Relaxed structures: Ti2AlN

In Ti2AlN, every Ti atom was replaced by Zr, Mo or W. Each began in the structure of Ti2AlN, and the atoms and the lattice relaxed within its symmetry.

Zr2AlN (P63/mmc), relaxed in PBEsol:
{"group": "P6_3/mmc", "cell": {"a": 3.223, "c": 14.298}, "sites": [["Al", "2d", "1/3", "2/3", 0.75], ["N", "2a", 0, 0, 0], ["Zr", "4f", "1/3", "2/3", 0.0882]]}

W2AlN (P63/mmc), relaxed in r2SCAN:
{"group": "P6_3/mmc", "cell": {"a": 2.816, "c": 14.864}, "sites": [["Al", "2d", "1/3", "2/3", 0.75], ["N", "2a", 0, 0, 0], ["W", "4f", "1/3", "2/3", 0.0978]]}

Mo2AlN (P63/mmc), held on the lattice of Ti2AlN, relaxed in PBEsol:
{"group": "P6_3/mmc", "cell": {"a": 2.965, "c": 13.527}, "sites": [["Al", "2d", "1/3", "2/3", 0.75], ["Mo", "4f", "1/3", "2/3", 0.0902], ["N", "2a", 0, 0, 0]]}

Mo2AlN (P63/mmc), held on the lattice of Ti2AlN, relaxed in r2SCAN:
{"group": "P6_3/mmc", "cell": {"a": 2.978, "c": 13.61}, "sites": [["Al", "2d", "1/3", "2/3", 0.75], ["Mo", "4f", "1/3", "2/3", 0.0917], ["N", "2a", 0, 0, 0]]}
